Relaxed structures: TiSiO4

Biaxial strain was applied to TiSiO4 in the (001) plane. Positive strain is tensile. Indices refer to the conventional cell of the ordered crystal (Pmma). The atoms and the rest of the lattice relaxed, so that the only stress is the imposed one.

TiSiO4 (Pmma), +0.75% biaxial strain in the (001) plane, relaxed in PBE (Quantum ESPRESSO):
{"group": "Pmma", "cell": {"a": 5.523, "b": 5.717, "c": 7.929}, "sites": [["O", "2b", 0, 0.5, 0], ["O", "2c", 0, 0, 0.5], ["O", "4k", 0.25, 0.2355, 0.7273], ["Si", "2e", 0.25, 0, 0.6107], ["Ti", "2f", 0.25, 0.5, 0.8545]]}

TiSiO4 (Pmma), +1.5% biaxial strain in the (001) plane, relaxed in PBE (Quantum ESPRESSO):
{"group": "Pmma", "cell": {"a": 5.565, "b": 5.76, "c": 7.841}, "sites": [["O", "2b", 0, 0.5, 0], ["O", "2c", 0, 0, 0.5], ["O", "4k", 0.25, 0.2352, 0.7274], ["Si", "2e", 0.25, 0, 0.6106], ["Ti", "2f", 0.25, 0.5, 0.8542]]}

TiSiO4 (Pmma), +2.25% biaxial strain in the (001) plane, relaxed in PBE (Quantum ESPRESSO):
{"group": "Pmma", "cell": {"a": 5.606, "b": 5.802, "c": 7.753}, "sites": [["O", "2b", 0, 0.5, 0], ["O", "2c", 0, 0, 0.5], ["O", "4k", 0.25, 0.2349, 0.7275], ["Si", "2e", 0.25, 0, 0.6106], ["Ti", "2f", 0.25, 0.5, 0.8539]]}

TiSiO4 (Pmma), +2.25% biaxial strain in the (001) plane, other dimensions held, relaxed in PBE (Quantum ESPRESSO):
{"group": "Pmma", "cell": {"a": 5.606, "b": 5.802, "c": 8.016}, "sites": [["O", "2b", 0, 0.5, 0], ["O", "2c", 0, 0, 0.5], ["O", "4k", 0.25, 0.2353, 0.7271], ["Si", "2e", 0.25, 0, 0.6107], ["Ti", "2f", 0.25, 0.5, 0.8548]]}
